Relaxed structures: HgZn3S4

One point defect at a time was put into HgZn3S4: Zn vacancy (site 6 of 6); Hg vacancy (site 2 of 2). The perfect cell has 48 atoms. Its lattice was held, and the atoms relaxed.

HgZn3S4 (R3m), relaxed in r2SCAN:
{"group": "R3m", "cell": {"a": 3.882, "c": 77.344}, "sites": [["Hg", "3a", 0, 0, 0.0016], ["Hg", "3a", 0, 0, 0.6209], ["S", "3a", 0, 0, 0.0959], ["S", "3a", 0, 0, 0.2153], ["S", "3a", 0, 0, 0.3498], ["S", "3a", 0, 0, 0.469], ["S", "3a", 0, 0, 0.5883], ["S", "3a", 0, 0, 0.7227], ["S", "3a", 0, 0, 0.8421], ["S", "3a", 0, 0, 0.9693], ["Zn", "3a", 0, 0, 0.126], ["Zn", "3a", 0, 0, 0.2454], ["Zn", "3a", 0, 0, 0.3798], ["Zn", "3a", 0, 0, 0.4991], ["Zn", "3a", 0, 0, 0.7528], ["Zn", "3a", 0, 0, 0.8722]]}

HgZn3S4 (R3m), relaxed in PBEsol:
{"group": "R3m", "cell": {"a": 3.858, "c": 76.727}, "sites": [["Hg", "3a", 0, 0, 0.379], ["Hg", "3a", 0, 0, 0.9984], ["S", "3a", 0, 0, 0.0307], ["S", "3a", 0, 0, 0.1578], ["S", "3a", 0, 0, 0.2774], ["S", "3a", 0, 0, 0.4115], ["S", "3a", 0, 0, 0.531], ["S", "3a", 0, 0, 0.6504], ["S", "3a", 0, 0, 0.7847], ["S", "3a", 0, 0, 0.9042], ["Zn", "3a", 0, 0, 0.1277], ["Zn", "3a", 0, 0, 0.2472], ["Zn", "3a", 0, 0, 0.5009], ["Zn", "3a", 0, 0, 0.6204], ["Zn", "3a", 0, 0, 0.7544], ["Zn", "3a", 0, 0, 0.874]]}

A neutral Zn vacancy (site 6 of 6) in HgZn3S4 (R3m), 48-atom cell, spin-polarized, relaxed in r2SCAN:
47
Lattice="-5.8231 -3.3619 0 0 -6.7239 0 1.941 1.1206 25.7812" pbc="T T T"
S -3.88 -6.723 2.316
S -0.001 -6.722 2.322
S -1.94 -3.363 2.322
Hg -1.942 -7.838 3.506
Hg -3.877 -4.487 3.506
Hg 0 -4.483 3.506
S -3.883 -4.482 6.028
S 0.001 -4.482 6.028
S -1.941 -1.122 6.028
Zn -1.941 -5.603 6.791
Zn -3.882 -2.241 6.793
Zn 0 -2.241 6.793
S -1.941 -5.603 9.12
S -3.882 -2.241 9.121
S 0 -2.241 9.121
Zn -3.882 -6.724 9.894
Zn -1.941 -3.362 9.894
Zn 0 0 9.894
S -3.882 -6.724 12.219
S -1.941 -3.362 12.219
S 0 0 12.219
Zn -3.882 -4.483 12.993
Zn 0 -4.483 12.991
Zn -1.941 -1.121 12.993
S -3.882 -4.483 15.317
S 0 -4.483 15.314
S -1.941 -1.121 15.317
Zn -3.883 -8.965 16.093
Zn -1.94 -5.603 16.093
Zn 0 -2.243 16.093
S -3.887 -8.963 18.413
S -1.938 -5.601 18.413
S 0 -2.247 18.413
Zn -3.884 -6.725 19.213
Zn -0.001 -6.723 19.212
Zn -1.941 -3.363 19.212
S -3.863 -6.713 21.509
S -1.962 -3.351 21.508
S -0.001 -0.023 21.508
Zn -3.883 -4.483 22.137
Zn -1.942 -1.122 22.137
S 0.003 -4.481 24.258
S -3.884 -4.481 24.539
S -1.94 -1.123 24.539
Hg -1.823 -5.535 25.558
Hg 1.822 -5.533 25.57
Hg 0.001 -2.38 25.57

A neutral Zn vacancy (site 6 of 6) in HgZn3S4 (R3m), 48-atom cell, spin-polarized, relaxed in PBEsol:
47
Lattice="-5.7876 -3.3415 0 0 -6.683 0 1.9292 1.1138 25.5757" pbc="T T T"
S -3.85 -6.678 2.271
S -0.007 -6.678 2.276
S -1.929 -3.35 2.276
Hg -1.931 -7.797 3.446
Hg -3.859 -4.456 3.446
Hg 0.004 -4.453 3.446
S -3.861 -4.454 5.952
S 0.002 -4.454 5.951
S -1.929 -1.116 5.952
Zn -1.929 -5.569 6.712
Zn -3.859 -2.228 6.717
Zn 0 -2.228 6.717
S -1.929 -5.569 9.034
S -3.859 -2.228 9.038
S 0 -2.228 9.038
Zn -3.858 -6.683 9.808
Zn -1.93 -3.342 9.808
Zn -0.001 0 9.808
S -3.859 -6.683 12.125
S -1.93 -3.342 12.125
S -0.001 0 12.125
Zn -3.859 -4.456 12.897
Zn 0 -4.456 12.896
Zn -1.93 -1.114 12.897
S -3.859 -4.456 15.213
S 0 -4.456 15.212
S -1.93 -1.114 15.213
Zn -1.929 -5.569 15.987
Zn -3.859 -2.228 15.987
Zn -0.001 -2.228 15.987
S -3.86 -8.91 18.3
S -1.927 -5.568 18.299
S 0 -2.23 18.3
Zn -3.861 -6.685 19.094
Zn 0 -6.679 19.095
Zn -1.926 -3.343 19.095
S -3.863 -6.686 21.384
S 0 -6.677 21.385
S -1.923 -3.344 21.385
Zn -3.858 -4.455 21.98
Zn -1.929 -1.114 21.98
S 0.003 -4.453 23.962
S -3.859 -4.455 24.359
S -1.929 -1.115 24.359
Hg -1.783 -5.485 25.329
Hg 1.784 -5.485 25.337
Hg 0 -2.395 25.337

A neutral Hg vacancy (site 2 of 2) in HgZn3S4 (R3m), 48-atom cell, relaxed in r2SCAN:
47
Lattice="-5.8231 -3.3619 0 0 -6.7239 0 1.941 1.1206 25.7812" pbc="T T T"
Hg -3.832 -6.695 0.083
Hg -1.991 -3.333 0.082
Hg 0 -0.058 0.082
S -4.118 -6.86 2.488
S 0 -6.452 2.488
S -1.705 -3.498 2.488
Hg -3.882 -4.483 3.436
Hg -1.941 -1.121 3.436
S 0 -4.483 5.868
S -3.882 -4.483 5.986
S -1.941 -1.121 5.986
Zn -3.96 -8.92 6.687
Zn -1.864 -5.559 6.687
Zn 0 -2.331 6.687
S -1.943 -5.604 9.063
S -3.88 -2.242 9.063
S 0 -2.239 9.063
Zn -3.885 -6.725 9.804
Zn 0 -6.721 9.804
Zn -1.938 -3.363 9.804
S -3.882 -6.724 12.17
S -1.941 -3.362 12.169
S 0 0 12.169
Zn -3.882 -4.482 12.916
Zn 0 -4.483 12.917
Zn -1.941 -1.121 12.916
S -3.882 -4.482 15.278
S 0 -4.483 15.278
S -1.94 -1.121 15.278
Zn -3.882 -8.964 16.028
Zn -1.942 -5.604 16.028
Zn 0.001 -2.242 16.028
S -3.882 -8.964 18.386
S -1.942 -5.604 18.386
S 0.001 -2.242 18.386
Zn -3.882 -6.724 19.148
Zn -1.941 -3.362 19.138
Zn 0 0 19.138
S -3.882 -6.724 21.505
S -1.941 -3.362 21.492
S 0 0 21.492
Zn -3.882 -4.475 22.257
Zn -0.007 -4.486 22.257
Zn -1.935 -1.124 22.257
S -1.95 -7.839 24.593
S -3.882 -4.493 24.593
S 0.009 -4.477 24.593

A neutral Hg vacancy (site 2 of 2) in HgZn3S4 (R3m), 48-atom cell, relaxed in PBEsol:
47
Lattice="-5.7876 -3.3415 0 0 -6.683 0 1.9292 1.1138 25.5757" pbc="T T T"
Hg -3.824 -6.663 0.089
Hg -1.962 -3.321 0.089
Hg 0.001 -0.039 0.089
S -4.121 -6.835 2.484
S 0 -6.38 2.484
S -1.667 -3.493 2.484
Hg -3.858 -4.455 3.369
Hg -1.929 -1.114 3.369
S 0 -4.455 5.787
S -3.859 -4.455 5.916
S -1.929 -1.114 5.916
Zn -3.933 -8.868 6.612
Zn -1.855 -5.526 6.612
Zn 0 -2.313 6.612
S -1.931 -5.57 8.975
S -3.856 -2.229 8.975
S 0 -2.225 8.975
Zn -3.861 -6.685 9.714
Zn 0 -6.68 9.713
Zn -1.927 -3.343 9.713
S -3.859 -6.683 12.066
S -1.929 -3.342 12.066
S 0 0 12.066
Zn -3.859 -4.455 12.809
Zn 0 -4.455 12.81
Zn -1.929 -1.114 12.809
S -3.859 -4.455 15.157
S -0.001 -4.456 15.157
S -1.929 -1.114 15.157
Zn -3.859 -8.91 15.904
Zn -1.93 -5.57 15.904
Zn 0.001 -2.228 15.904
S -3.858 -8.909 18.249
S -1.931 -5.57 18.249
S 0.002 -2.229 18.249
Zn -3.858 -6.683 19.008
Zn -1.929 -3.342 18.996
Zn 0 0 18.996
S -1.929 -3.341 21.337
S 0 0 21.337
S -3.858 -6.683 21.353
Zn -0.007 -4.459 22.099
Zn -3.858 -4.447 22.099
Zn -1.922 -1.118 22.099
S -1.93 -7.796 24.423
S -3.858 -4.457 24.423
S 0.002 -4.454 24.423
